WMo2SnSe8 (P3m1)

WMo2SnSe8 was derived from WMo2VSe8 (P3m1; itself made from MoSe2 by substitution) by replacing V by Sn.

Method
We optimised the atoms and lattice with plane-wave rVV10 in our DFT code, keeping the symmetry. For comparison we relaxed it with the hybrid HSE06+D3(BJ) (our DFT code), r2SCAN+D3(BJ) (our DFT code) and vdW-DF2 (VASP).

Computing times, on virtual CPUs of a shared AMD EPYC server
Method | k-points | One run
rVV10 (our DFT code) | 11×11×1 | 52 s on 1 CPU
vdW-DF2 (VASP) | 11×11×1 | not given
r2SCAN+D3(BJ) (our DFT code) | 11×11×1 | 64 s on 1 CPU
HSE06+D3(BJ) (our DFT code) | 10×10×1 | 98 s on 6 CPUs
One run is the wall time to compute the 12-atom cell from scratch, at fixed geometry with those k-points, plus any analysis of its bands, orbitals and charges, which differs between methods.

HSE06+D3(BJ) (our DFT code): In tests on layered crystals, this functional made a layer's own lattice about 1% too small, and put the layers about 3% too close. HSE06+D3(BJ) tends to make a metal's bands too wide and its moments too large, so a GGA is often nearer to measurement. vdW-DF2 is the second nonlocal van der Waals functional, made for molecules. The density of states is a broadened average over interpolated bands, and can be 20% or more from the value at the Fermi level itself. The geometry comes from the rVV10 functional, which tends to make lattice constants too large, by up to about 3%.

Structure
The crystal is trigonal (P3m1). Its primitive cell in POSCAR format:
WMo2SnSe8
1.0
3.4178 0 0
-1.7089 2.9599 0
0 0 26.8185
Sn Se Mo W
1 8 2 1
Direct
0.6667 0.3333 0.6254
0.6667 0.3333 0.4298
0 0 0.1868
0.6667 0.3333 0.3051
0 0 0.0626
0.6667 0.3333 0.9446
0 0 0.7011
0.6667 0.3333 0.8203
0 0 0.5497
0.6667 0.3333 0.1247
0 0 0.8824
0 0 0.3674

Properties
Property | rVV10 | HSE06+D3(BJ) | r2SCAN+D3(BJ) | vdW-DF2
Formation energy (eV/atom) | −0.356 | −0.477 | −0.484 | −0.318
Volume per atom (Å³) | 22.61 | 20.03 | 21.75 | 24.93
Bulk modulus (GPa) | n/a | n/a | 44 | n/a
Density of states within 0.4 eV of E_F (states/eV per atom) | 0.25 | 0.15 | 0.15 | 0.29
Shear modulus (GPa) | n/a | n/a | 25 | n/a
Highest phonon at Γ (cm⁻¹) | 321 | n/a | 344 | n/a

It has no band gap in rVV10, and the states at the Fermi level are mainly Se p. It has none in HSE06+D3(BJ) either.

Stability
At 0 K, rVV10 finds a vibration that is very soft or unstable, though r2SCAN+D3(BJ) finds no imaginary vibration at the zone centre.